Relaxed structures: HfTiMo2Si4

Hydrostatic pressure was applied to HfTiMo2Si4. The atoms and the lattice relaxed at each pressure.

HfTiMo2Si4 (Pmm2), unstable to distortion according to a learned potential, relaxed in r2SCAN (VASP):
{"group": "Pmm2", "cell": {"a": 3.183, "b": 7.891, "c": 4.894}, "sites": [["Hf", "1c", 0.5, 0, 0.4846], ["Mo", "1a", 0, 0, 0.9791], ["Mo", "1d", 0.5, 0.5, 0.4772], ["Si", "2g", 0, 0.2656, 0.6302], ["Si", "2h", 0.5, 0.2462, 0.1051], ["Ti", "1b", 0, 0.5, 0.9945]]}

HfTiMo2Si4 (Pmm2), unstable to distortion according to a learned potential, relaxed in PBEsol (GPAW):
{"group": "Pmm2", "cell": {"a": 3.14, "b": 7.927, "c": 4.865}, "sites": [["Hf", "1c", 0.5, 0, 0.4843], ["Mo", "1a", 0, 0, 0.9789], ["Mo", "1d", 0.5, 0.5, 0.4756], ["Si", "2g", 0, 0.2652, 0.6298], ["Si", "2h", 0.5, 0.2471, 0.1082], ["Ti", "1b", 0, 0.5, 0.9913]]}

HfTiMo2Si4 (Pmm2), at 1.5 GPa, relaxed in r2SCAN (VASP):
{"group": "Pmm2", "cell": {"a": 3.172, "b": 7.886, "c": 4.869}, "sites": [["Hf", "1c", 0.5, 0, 0.4849], ["Mo", "1a", 0, 0, 0.9795], ["Mo", "1d", 0.5, 0.5, 0.4776], ["Si", "2g", 0, 0.2654, 0.6298], ["Si", "2h", 0.5, 0.2464, 0.105], ["Ti", "1b", 0, 0.5, 0.9945]]}

HfTiMo2Si4 (Pmm2), at 1.5 GPa, relaxed in PBEsol (GPAW):
{"group": "Pmm2", "cell": {"a": 3.13, "b": 7.919, "c": 4.843}, "sites": [["Hf", "1c", 0.5, 0, 0.4844], ["Mo", "1a", 0, 0, 0.9792], ["Mo", "1d", 0.5, 0.5, 0.4759], ["Si", "2g", 0, 0.2649, 0.6295], ["Si", "2h", 0.5, 0.2474, 0.1081], ["Ti", "1b", 0, 0.5, 0.9913]]}

HfTiMo2Si4 (Pmm2), at 3 GPa, relaxed in r2SCAN (VASP):
{"group": "Pmm2", "cell": {"a": 3.161, "b": 7.882, "c": 4.845}, "sites": [["Hf", "1c", 0.5, 0, 0.4851], ["Mo", "1a", 0, 0, 0.9798], ["Mo", "1d", 0.5, 0.5, 0.478], ["Si", "2g", 0, 0.2651, 0.6295], ["Si", "2h", 0.5, 0.2467, 0.1049], ["Ti", "1b", 0, 0.5, 0.9945]]}

HfTiMo2Si4 (Pmm2), at 3 GPa, relaxed in PBEsol (GPAW):
{"group": "Pmm2", "cell": {"a": 3.12, "b": 7.91, "c": 4.822}, "sites": [["Hf", "1c", 0.5, 0, 0.4845], ["Mo", "1a", 0, 0, 0.9795], ["Mo", "1d", 0.5, 0.5, 0.4763], ["Si", "2g", 0, 0.2647, 0.6293], ["Si", "2h", 0.5, 0.2476, 0.1079], ["Ti", "1b", 0, 0.5, 0.9913]]}

HfTiMo2Si4 (Pmm2), at 4.5 GPa, relaxed in r2SCAN (VASP):
{"group": "Pmm2", "cell": {"a": 3.15, "b": 7.877, "c": 4.822}, "sites": [["Hf", "1c", 0.5, 0, 0.4853], ["Mo", "1a", 0, 0, 0.9802], ["Mo", "1d", 0.5, 0.5, 0.4785], ["Si", "2g", 0, 0.2648, 0.6291], ["Si", "2h", 0.5, 0.247, 0.1047], ["Ti", "1b", 0, 0.5, 0.9944]]}

HfTiMo2Si4 (Pmm2), at 4.5 GPa, relaxed in PBEsol (GPAW):
{"group": "Pmm2", "cell": {"a": 3.111, "b": 7.902, "c": 4.802}, "sites": [["Hf", "1c", 0.5, 0, 0.4846], ["Mo", "1a", 0, 0, 0.9798], ["Mo", "1d", 0.5, 0.5, 0.4767], ["Si", "2g", 0, 0.2645, 0.629], ["Si", "2h", 0.5, 0.2478, 0.1077], ["Ti", "1b", 0, 0.5, 0.9914]]}

HfTiMo2Si4 (Pmm2), at 6 GPa, relaxed in r2SCAN (VASP):
{"group": "Pmm2", "cell": {"a": 3.141, "b": 7.871, "c": 4.8}, "sites": [["Hf", "1c", 0.5, 0, 0.4855], ["Mo", "1a", 0, 0, 0.9806], ["Mo", "1d", 0.5, 0.5, 0.4789], ["Si", "2g", 0, 0.2646, 0.6287], ["Si", "2h", 0.5, 0.2472, 0.1046], ["Ti", "1b", 0, 0.5, 0.9944]]}

HfTiMo2Si4 (Pmm2), at 6 GPa, relaxed in PBEsol (GPAW):
{"group": "Pmm2", "cell": {"a": 3.102, "b": 7.893, "c": 4.783}, "sites": [["Hf", "1c", 0.5, 0, 0.4848], ["Mo", "1a", 0, 0, 0.98], ["Mo", "1d", 0.5, 0.5, 0.4771], ["Si", "2g", 0, 0.2643, 0.6287], ["Si", "2h", 0.5, 0.248, 0.1076], ["Ti", "1b", 0, 0.5, 0.9914]]}
